Relaxed structures: In2Se

In In2Se, one In atom in 16 (next to 4 In and 2 Se) was replaced by Cd, Tl or Pb. All runs used one cell of 24 atoms, in which the atoms and the lattice relaxed.

In2Se (C2/m), relaxed in HSE06:
{"group": "C2/m", "cell": {"a": 12.207, "b": 4.362, "c": 8.182, "beta": 129.27}, "sites": [["In", "4i", 0.0979, 0, 0.4326], ["In", "4i", 0.1988, 0, 0.1612], ["Se", "4i", 0.078, 0.5, 0.848]]}

Cd substituting for In (next to 4 In and 2 Se) in In2Se (C2/m), 1 in 16, relaxed in PBEsol:
24
Lattice="0 8.4424 0 5.0112 4.2212 -6.1476 -7.0351 4.2212 -6.2232" pbc="T T T"
In -3.04 8.513 -9.708
In -3.04 12.593 -9.708
In 0.172 10.553 -8.887
In -0.076 6.332 -8.84
In 3.292 8.596 -7.373
In 3.292 12.51 -7.373
In -2.704 6.332 -7.313
In -2.631 10.553 -7.327
Se -5.428 10.553 -7.052
Se -5.435 6.332 -7.044
Se 0.57 8.44 -7.005
Se 0.57 12.666 -7.005
Se 3.44 6.332 -5.363
Se -2.616 4.211 -5.343
Se -2.616 8.452 -5.343
Se 3.378 10.553 -5.272
In -5.359 4.216 -5.065
In -5.359 8.447 -5.065
In 0.716 6.332 -5.014
In 0.624 10.553 -5.012
Cd -1.935 6.332 -3.554
In -2.061 10.553 -3.47
In 0.979 4.223 -2.655
In 0.979 8.44 -2.655

Cd substituting for In (next to 4 In and 2 Se) in In2Se (C2/m), 1 in 16, relaxed in HSE06:
24
Lattice="0 8.4987 0 5.0882 4.2494 -6.2642 -7.3058 4.2494 -6.4738" pbc="T T T"
In -3.289 8.567 -10.105
In -3.289 12.68 -10.105
In -0.133 6.374 -8.98
In 0.112 10.623 -9.039
In -2.863 6.374 -7.557
In 3.29 8.7 -7.599
In -2.824 10.623 -7.595
In 3.29 12.547 -7.599
Se -5.591 6.374 -7.26
Se -5.621 10.623 -7.293
Se 0.583 8.495 -7.167
Se 0.583 12.751 -7.167
Se -2.814 4.228 -5.553
Se -2.814 8.52 -5.553
Se 3.424 6.374 -5.457
Se 3.361 10.623 -5.434
In -5.554 4.233 -5.233
In -5.554 8.515 -5.233
In 0.71 6.374 -5.108
In 0.608 10.623 -5.128
Cd -2.074 6.374 -3.772
In -2.205 10.623 -3.69
In 1.025 4.23 -2.612
In 1.025 8.518 -2.612

Tl substituting for In (next to 4 In and 2 Se) in In2Se (C2/m), 1 in 16, relaxed in PBEsol:
24
Lattice="0 8.711 0 5.0559 4.3555 -6.1453 -6.8515 4.3555 -6.0261" pbc="T T T"
In -2.775 8.622 -9.391
In -2.775 13.155 -9.391
In 0.12 6.533 -8.861
In -0.106 10.889 -8.847
Se 0.809 8.734 -7.112
Se 0.809 13.043 -7.112
Se -5.143 6.533 -7.036
In -2.351 6.533 -6.951
In 3.6 8.576 -7.017
Se -5.234 10.889 -7.042
In -2.5 10.889 -7.019
In 3.6 13.201 -7.017
In 0.544 6.533 -5.187
In 0.667 10.889 -5.19
Se 3.432 10.889 -5.212
Se -2.556 4.299 -5.135
In -5.323 4.371 -5.111
Se 3.37 6.533 -5.083
In -5.323 8.696 -5.111
Se -2.556 8.767 -5.135
In -1.839 10.889 -3.348
Tl -1.989 6.533 -3.149
In 0.987 4.363 -2.8
In 0.987 8.703 -2.8

Tl substituting for In (next to 4 In and 2 Se) in In2Se (C2/m), 1 in 16, relaxed in HSE06:
24
Lattice="0 8.7384 0 5.157 4.3692 -6.3757 -7.0855 4.3692 -6.3319" pbc="T T T"
In -2.953 8.658 -9.936
In -2.953 13.188 -9.936
In 0.109 6.554 -9.117
In -0.141 10.923 -9.098
Se 0.832 8.758 -7.377
Se -5.357 10.923 -7.357
Se 0.832 13.088 -7.377
Se -5.292 6.554 -7.325
In -2.5 6.554 -7.301
In 3.621 8.609 -7.324
In -2.624 10.923 -7.335
In 3.621 13.237 -7.324
Se -2.723 4.308 -5.418
In 0.572 6.554 -5.376
Se 3.402 6.554 -5.353
Se -2.723 8.8 -5.418
In 0.663 10.923 -5.385
Se 3.431 10.923 -5.43
In -5.487 4.376 -5.342
In -5.487 8.731 -5.342
In -1.963 10.923 -3.624
Tl -2.107 6.554 -3.426
In 1.043 4.366 -2.785
In 1.043 8.742 -2.785

Pb substituting for In (next to 4 In and 2 Se) in In2Se (C2/m), 1 in 16, relaxed in PBEsol:
24
Lattice="0 8.7515 0 5.0375 4.3757 -6.11 -6.8323 4.3757 -5.996" pbc="T T T"
In -2.732 8.684 -9.282
In -2.732 13.194 -9.282
In 0.119 6.564 -8.889
In -0.061 10.939 -8.866
Se 0.813 8.767 -7.095
Se 0.813 13.112 -7.095
Se -5.143 6.564 -7.033
Se -5.158 10.939 -7.011
In -2.351 6.564 -6.917
In 3.607 8.645 -6.91
In -2.405 10.939 -6.928
In 3.607 13.234 -6.91
In 0.51 6.564 -5.274
In 0.595 10.939 -5.204
In -5.38 4.386 -5.148
In -5.38 8.741 -5.148
Se 3.361 10.939 -5.102
Se -2.599 4.356 -5.019
Se 3.282 6.564 -5.013
Se -2.599 8.771 -5.019
In -1.804 10.939 -3.251
Pb -1.868 6.564 -3.218
In 0.983 4.391 -2.83
In 0.983 8.737 -2.83

Pb substituting for In (next to 4 In and 2 Se) in In2Se (C2/m), 1 in 16, relaxed in HSE06:
24
Lattice="0 8.7261 0 5.1406 4.3631 -6.4077 -6.9997 4.3631 -6.3107" pbc="T T T"
In -2.842 8.686 -9.855
In -2.842 13.129 -9.855
In 0.114 6.545 -9.238
In -0.018 10.908 -9.213
Se -5.244 6.545 -7.366
Se 0.865 8.732 -7.419
Se 0.865 13.084 -7.419
In -2.453 6.545 -7.29
Se -5.198 10.908 -7.325
In -2.433 10.908 -7.253
In 3.664 8.656 -7.242
In 3.664 13.159 -7.242
In 0.538 6.545 -5.585
In 0.577 10.908 -5.473
In -5.529 4.364 -5.421
In -5.529 8.725 -5.421
Se -2.741 4.362 -5.286
Se 3.285 6.545 -5.318
Se -2.741 8.727 -5.286
Se 3.345 10.908 -5.328
Pb -1.848 6.545 -3.58
In -1.869 10.908 -3.509
In 1.031 4.373 -2.847
In 1.031 8.716 -2.847
